Relaxed structures: SrMnIn3

A uniaxial stress strained SrMnIn3 along [001]. Positive strain is tensile. Indices refer to the conventional cell of the ordered crystal (Pm-3m). The atoms and the rest of the lattice relaxed, so that the only stress is the imposed one.

SrMnIn3 (Pm-3m), spin-polarized, relaxed in LDA (our DFT code):
{"group": "Pm-3m", "cell": {"a": 4.967}, "sites": [["In", "3c", 0, 0.5, 0.5], ["Mn", "1b", 0.5, 0.5, 0.5], ["Sr", "1a", 0, 0, 0]]}

SrMnIn3 (Pm-3m), -1% uniaxial strain along [001], spin-polarized, relaxed in r2SCAN (our DFT code):
{"group": "P4/mmm", "cell": {"a": 5.152, "c": 5.1}, "sites": [["In", "1c", 0.5, 0.5, 0], ["In", "2e", 0, 0.5, 0.5], ["Mn", "1d", 0.5, 0.5, 0.5], ["Sr", "1a", 0, 0, 0]]}

SrMnIn3 (Pm-3m), -1% uniaxial strain along [001], spin-polarized, relaxed in PBEsol (VASP):
{"group": "P4/mmm", "cell": {"a": 5.051, "c": 4.999}, "sites": [["In", "1c", 0.5, 0.5, 0], ["In", "2e", 0, 0.5, 0.5], ["Mn", "1d", 0.5, 0.5, 0.5], ["Sr", "1a", 0, 0, 0]]}

SrMnIn3 (Pm-3m), -1% uniaxial strain along [001], spin-polarized, relaxed in LDA (our DFT code):
{"group": "P4/mmm", "cell": {"a": 4.969, "c": 4.918}, "sites": [["In", "1c", 0.5, 0.5, 0], ["In", "2e", 0, 0.5, 0.5], ["Mn", "1d", 0.5, 0.5, 0.5], ["Sr", "1a", 0, 0, 0]]}

SrMnIn3 (Pm-3m), +1% uniaxial strain along [001], spin-polarized, relaxed in r2SCAN (our DFT code):
{"group": "P4/mmm", "cell": {"a": 5.151, "c": 5.203}, "sites": [["In", "1c", 0.5, 0.5, 0], ["In", "2e", 0, 0.5, 0.5], ["Mn", "1d", 0.5, 0.5, 0.5], ["Sr", "1a", 0, 0, 0]]}

SrMnIn3 (Pm-3m), +1% uniaxial strain along [001], spin-polarized, relaxed in PBEsol (VASP):
{"group": "P4/mmm", "cell": {"a": 5.048, "c": 5.1}, "sites": [["In", "1c", 0.5, 0.5, 0], ["In", "2e", 0, 0.5, 0.5], ["Mn", "1d", 0.5, 0.5, 0.5], ["Sr", "1a", 0, 0, 0]]}

SrMnIn3 (Pm-3m), +1% uniaxial strain along [001], spin-polarized, relaxed in LDA (our DFT code):
{"group": "P4/mmm", "cell": {"a": 4.966, "c": 5.017}, "sites": [["In", "1c", 0.5, 0.5, 0], ["In", "2e", 0, 0.5, 0.5], ["Mn", "1d", 0.5, 0.5, 0.5], ["Sr", "1a", 0, 0, 0]]}

SrMnIn3 (Pm-3m), +2% uniaxial strain along [001], spin-polarized, relaxed in r2SCAN (our DFT code):
{"group": "P4/mmm", "cell": {"a": 5.15, "c": 5.254}, "sites": [["In", "1c", 0.5, 0.5, 0], ["In", "2e", 0, 0.5, 0.5], ["Mn", "1d", 0.5, 0.5, 0.5], ["Sr", "1a", 0, 0, 0]]}

SrMnIn3 (Pm-3m), +2% uniaxial strain along [001], spin-polarized, relaxed in PBEsol (VASP):
{"group": "P4/mmm", "cell": {"a": 5.048, "c": 5.15}, "sites": [["In", "1c", 0.5, 0.5, 0], ["In", "2e", 0, 0.5, 0.5], ["Mn", "1d", 0.5, 0.5, 0.5], ["Sr", "1a", 0, 0, 0]]}

SrMnIn3 (Pm-3m), +2% uniaxial strain along [001], spin-polarized, relaxed in LDA (our DFT code):
{"group": "P4/mmm", "cell": {"a": 4.965, "c": 5.067}, "sites": [["In", "1c", 0.5, 0.5, 0], ["In", "2e", 0, 0.5, 0.5], ["Mn", "1d", 0.5, 0.5, 0.5], ["Sr", "1a", 0, 0, 0]]}

SrMnIn3 (Pm-3m), +2% uniaxial strain along [001], other dimensions held, spin-polarized, relaxed in r2SCAN (our DFT code):
{"group": "P4/mmm", "cell": {"a": 5.151, "c": 5.254}, "sites": [["In", "1c", 0.5, 0.5, 0], ["In", "2e", 0, 0.5, 0.5], ["Mn", "1d", 0.5, 0.5, 0.5], ["Sr", "1a", 0, 0, 0]]}

SrMnIn3 (Pm-3m), +2% uniaxial strain along [001], other dimensions held, spin-polarized, relaxed in PBEsol (VASP):
{"group": "P4/mmm", "cell": {"a": 5.049, "c": 5.15}, "sites": [["In", "1c", 0.5, 0.5, 0], ["In", "2e", 0, 0.5, 0.5], ["Mn", "1d", 0.5, 0.5, 0.5], ["Sr", "1a", 0, 0, 0]]}
